Crystal record: Cs4BiSb3N4 (Cm)

This crystal was modelled from CsBiN (C2/m) by replacing 75% of the Bi by Sb in an ordered pattern.

Method
Our DFT code relaxed the cell in r2SCAN, with our DFT code's soft PAW datasets, plane waves to 500 eV, Gaussian smearing of 0.1 eV. A copy was also relaxed with the hybrid HSE06 (our DFT code), PBEsol (our DFT code) and the machine-learned potential PET-OMAD-S.

Computing times, on virtual CPUs of a shared AMD EPYC server
Method | k-points | One run
r2SCAN (our DFT code) | 6×6×4 | 1.9 min on 2 CPUs
PBEsol (our DFT code) | 6×6×4 | 2.3 min on 1 CPU
TM (VASP) | 6×6×4 | not given
HSE06 (our DFT code) | 6×6×4 | 1.8 min on 12 CPUs
PET-OMAD-S | n/a | 1.8 s on 1 CPU
One run is the wall time to compute the 12-atom cell from scratch, at fixed geometry with those k-points, plus any analysis of its bands, orbitals and charges, which differs between methods.

HSE06 tends to make a metal's bands too wide and its moments too large, so a GGA is often nearer to measurement. The density of states is a broadened average over interpolated bands, and can be 20% or more from the value at the Fermi level itself.

Structure
The crystal is monoclinic, Cm (No. 8), with a = 19.002 Å, b = 5.265 Å, c = 9.141 Å, β = 102.5°. Its sites are N 2a (0.7645, 0, 0.203), 2a (0.2643, 0, 0.702), 2a (0.7356, 0, 0.298), 2a (0.2358, 0, 0.798); Cs 2a (0.8596, 0, 0.936), 2a (0.3592, 0, 0.441), 2a (0.6405, 0, 0.564), 2a (0.1402, 0, 0.059); Sb 2a (0.4974, 0, 0.831), 2a (0.0024, 0, 0.674), 2a (0.5029, 0, 0.160); Bi 2a (0.9976, 0, 0.335).

Properties
Property | r2SCAN | HSE06 | PBEsol | PET-OMAD-S
Formation energy (eV/atom) | −0.320 | −0.215 | −0.263 | −0.288
Volume per atom (Å³) | 37.21 | 41.62 | 35.75 | 37.70
Bulk modulus (GPa) | n/a | n/a | 11 | 6
Density of states within 0.4 eV of E_F (states/eV per atom) | 0.61 | 0.53 | 0.59 | n/a
Shear modulus (GPa) | n/a | n/a | 6 | 4
Debye temperature from elasticity (K) | n/a | n/a | 114 | 90

It has no band gap in r2SCAN, and the states at the Fermi level are mainly N p. It has none in HSE06 either.

Stability
At 0 K, r2SCAN finds no imaginary vibration at the zone centre.